Relaxed structures: FeNi3B2

In FeNi3B2, every Ni atom was replaced by Co, Pd or Pt. Each began in the structure of FeNi3B2, and the atoms and the lattice relaxed within its symmetry.

FePd3B2 (Fmm2), held on the lattice of FeNi3B2, spin-polarized, relaxed in PBE (VASP):
{"group": "Fmm2", "cell": {"a": 4.223, "b": 7.126, "c": 7.07}, "sites": [["B", "8b", 0.25, 0.25, 0.2446], ["Fe", "4a", 0, 0, 0.6726], ["Pd", "4a", 0, 0, 0.338], ["Pd", "8c", 0, 0.167, 0.0001]]}
